Relaxed structures: Zn6S5Se

In Zn6S5Se, every Zn atom was replaced by Cd or Hg. Each began in the structure of Zn6S5Se, and the atoms and the lattice relaxed within its symmetry.

Zn6S5Se (C222), relaxed in r2SCAN:
{"group": "C222", "cell": {"a": 5.436, "b": 16.3, "c": 5.435}, "sites": [["S", "2c", 0, 0.5, 0.5], ["S", "4g", 0, 0.3324, 0], ["S", "4h", 0, 0.1686, 0.5], ["Se", "2a", 0, 0, 0], ["Zn", "4k", 0.25, 0.25, 0.7531], ["Zn", "8l", 0.2433, 0.4137, 0.258]]}
